Computed properties of Al4NP2Bi (P-4m2)

Al4NP2Bi was modelled from In4NP2Sb (P-4m2; itself made from InP by substitution) by replacing In by Al, then replacing Sb by Bi.

How was it computed?
We optimised the atoms and lattice with plane-wave r2SCAN in our DFT code, keeping the symmetry. For comparison we relaxed it with the hybrid HSE06 (our DFT code), PBEsol (our DFT code) and the machine-learned potential PET-MAD-S 1.6.

Computing times, on virtual CPUs of a shared AMD EPYC server
Method | k-points | One run
r2SCAN (our DFT code) | 10×10×4 | 52 s on 1 CPU
r2SCAN (VASP) | 10×10×4 | not given
PBEsol (our DFT code) | 10×10×4 | 28 s on 1 CPU
LAK (VASP) | 10×10×4 | not given
HSE06 (our DFT code) | 10×10×4 | 56 s on 6 CPUs
PET-MAD-S 1.6 | n/a | under 1 s on 1 CPU
One run is the wall time to compute the 8-atom cell from scratch, at fixed geometry with those k-points, plus any analysis of its bands, orbitals and charges, which differs between methods.

The formation energy's elemental references include orthorhombic P. HSE06 tends to make a metal's bands too wide and its moments too large, so a GGA is often nearer to measurement. The density of states is a broadened average over interpolated bands, and can be 20% or more from the value at the Fermi level itself.

Where are the atoms?
{"space_group": "P-4m2 (No. 115)", "abc_angstrom": [3.84, 3.84, 10.587], "angles": [90, 90, 90], "sites": [["N", "1a", 0, 0, 0], ["P", "2f", 0.5, 0.5, 0.2014], ["Al", "2g", 0, 0.5, 0.0715], ["Al", "2g", 0.5, 0, 0.3299], ["Bi", "1d", 0, 0, 0.5]]}

What does the calculation predict?
Property | r2SCAN | HSE06 | PBEsol | PET-MAD-S 1.6
Formation energy (eV/atom) | −0.439 | −0.411 | −0.335 | −0.446
Volume per atom (Å³) | 19.51 | 19.39 | 19.40 | 19.67
Bulk modulus (GPa) | n/a | 90 | 84 | 82
Density of states at E_F (states/eV per atom) | 0.07 | 0.03 | 0.16 | n/a
Shear modulus (GPa) | n/a | 44 | 27 | 34
Debye temperature from elasticity (K) | n/a | 402 | 313 | 355
Highest phonon at Γ (cm⁻¹) | 491 | 495 | 470 | 521

It has no band gap in r2SCAN, and the states at the Fermi level are mainly Bi p and Al p. It has none in HSE06 either.

What is known of its stability?
At 0 K, r2SCAN finds no imaginary vibration at the zone centre.